CuPt3Au3In3 (P3m1)

CuPt3Au3In3 was modelled from PdNi3Au3In3 (P3m1; itself made from Ni2In3 by substitution) by replacing Pd by Cu, then replacing Ni by Pt.

How was it computed?
The geometry is from PBEsol (GPAW, 650 eV cutoff) under symmetry constraints. Values from the machine-learned potential PET-OMat-S follow a separate relaxation.

Computing times, on virtual CPUs of a shared Intel Xeon server
Method | k-points | One run
PBEsol (GPAW) | 9×9×3 | 1.8 min on 8 CPUs
r2SCAN (VASP) | 9×9×3 | not given
v2-sregTM (VASP) | 9×9×3 | not given
PET-OMat-S | n/a | under 1 s on 1 CPU
One run is the wall time to compute the 10-atom cell from scratch, at fixed geometry with those k-points, plus any analysis of its bands, orbitals and charges, which differs between methods.

The density of states is a broadened average over interpolated bands, and can be 20% or more from the value at the Fermi level itself.

Where are the atoms?
The crystal is trigonal (P3m1). Its primitive cell in JSON:
{"lattice_angstrom": [[2.2079, 3.8243, 0.0], [-4.4159, 0.0, 0.0], [0.0, 0.0, 10.9557]], "species": ["Pt", "Pt", "Pt", "Cu", "In", "In", "In", "Au", "Au", "Au"], "fractional": [[0.0, 0.0, 0.4289], [0.6667, 0.3333, 0.0749], [0.6667, 0.3333, 0.5779], [0.0, 0.0, 0.9291], [0.0, 0.0, 0.1855], [0.3333, 0.6667, 0.9786], [0.0, 0.0, 0.6842], [0.6667, 0.3333, 0.3235], [0.6667, 0.3333, 0.8253], [0.3333, 0.6667, 0.4922]]}

What is known of its stability?
At 0 K, PET-OMat-S finds no imaginary vibration in a supercell of 40 atoms.

What does the calculation predict?
Property | PBEsol | PET-OMat-S
Formation energy (eV/atom) | −0.186 | −0.204
Volume per atom (Å³) | 18.50 | 19.39
Bulk modulus (GPa) | n/a | 114
Density of states at E_F (states/eV per atom) | 0.36 | n/a

It has no band gap in PBEsol.